Trigonal MgRhAs2 from first principles

This crystal was built from MgRuAs2 (R3m; itself made from InP by substitution) by replacing Ru by Ir, then replacing Ir by Rh.

Method
We optimised the atoms and lattice with plane-wave PBE in GPAW, keeping the symmetry. For comparison we relaxed it with the machine-learned potential PET-OMat-S and LDA (VASP).

Computing times, on virtual CPUs of a shared server
Method | k-points | One run
PBE (GPAW) | 11×11×11 | 4.8 min on 2 CPUs
LDA (VASP) | 11×11×11 | not given
PET-OMat-S | n/a | under 1 s on 1 CPU
One run is the wall time to compute the 4-atom cell from scratch, at fixed geometry with those k-points, plus any analysis of its bands, orbitals and charges, which differs between methods.

A machine-learned potential finds that this structure, once disturbed, distorts and gains at least 202 meV per atom. The density of states is a broadened average over interpolated bands, and can be 20% or more from the value at the Fermi level itself. The Fermi velocity is from interpolated bands, which at times puts it 10 to 20% too low.

Properties
Property | Method and value
Formation energy (eV/atom) | PBE gives −0.090, PET-OMat-S gives −0.084, LDA gives −0.039
Volume per atom (Å³) | PBE gives 23.91, PET-OMat-S gives 23.69, LDA gives 22.41
Density of states at E_F (states/eV per atom) | PBE gives 0.58, LDA gives 0.54
Mean Fermi velocity (10⁵ m/s) | PBE gives 4.6, LDA gives 5.2

It has no band gap in PBE, and the states at the Fermi level are mainly Rh d and As p.

Stability
At 0 K, PET-OMat-S finds it unstable against strain.

Structure
data_MgRhAs2
_symmetry_space_group_name_H-M 'R3m'
_symmetry_Int_Tables_number 160
_cell_length_a 4.085
_cell_length_b 4.085
_cell_length_c 19.853
_cell_angle_alpha 90
_cell_angle_beta 90
_cell_angle_gamma 120
loop_
_atom_site_label
_atom_site_fract_x
_atom_site_fract_y
_atom_site_fract_z
Mg1 0 0 0.9986
As1 0 0 0.8615
As2 0 0 0.3859
Rh1 0 0 0.504